Crystal record: Ta5VC6 (Pmmm)

Ta5VC6 was modelled from Ta5NbC6 (Pmmm; itself made from TaC by substitution) by replacing Nb by V.

The geometry is from PBE (GPAW, 550 eV cutoff) under symmetry constraints. Values from the machine-learned potential PET-MAD-S 1.6 follow a separate relaxation.

Computing times, on virtual CPUs of a shared server
Method | k-points | One run
PBE (GPAW) | 10×7×3 | 2.7 min on 6 CPUs
r2SCAN+rVV10 (VASP) | 10×7×3 | not given
PET-MAD-S 1.6 | n/a | under 1 s on 1 CPU
One run is the wall time to compute the 12-atom cell from scratch, at fixed geometry with those k-points, plus any analysis of its bands, orbitals and charges, which differs between methods.

The density of states is a broadened average over interpolated bands, and can be 20% or more from the value at the Fermi level itself. The formation energy's elemental references include diamond-cubic C.

The crystal is orthorhombic (Pmmm). Its primitive cell in JSON:
{"lattice_angstrom": [[-3.1369, 0.0, 0.0], [0.0, -4.4474, 0.0], [0.0, 0.0, 9.406]], "species": ["C", "C", "C", "C", "C", "C", "V", "Ta", "Ta", "Ta", "Ta", "Ta"], "fractional": [[0.0, 0.5, 0.0], [0.0, 0.5, 0.3311], [0.5, 0.0, 0.5], [0.0, 0.5, 0.6689], [0.5, 0.0, 0.8395], [0.5, 0.0, 0.1605], [0.0, 0.0, 0.0], [0.0, 0.0, 0.67], [0.5, 0.5, 0.162], [0.0, 0.0, 0.33], [0.5, 0.5, 0.5], [0.5, 0.5, 0.838]]}

Property | Method and value
Formation energy (eV/atom) | PBE gives −0.608, PET-MAD-S 1.6 gives −0.704
Volume per atom (Å³) | PBE gives 10.94, PET-MAD-S 1.6 gives 10.77
Bulk modulus (GPa) | PET-MAD-S 1.6 gives 254
Density of states within 0.4 eV of E_F (states/eV per atom) | PBE gives 0.40

It has no band gap in PBE, and the states at the Fermi level are mainly Ta d and V d.

At 0 K, PET-MAD-S 1.6 finds it unstable, with imaginary vibration in a supercell of 48 atoms (down to 61i cm⁻¹).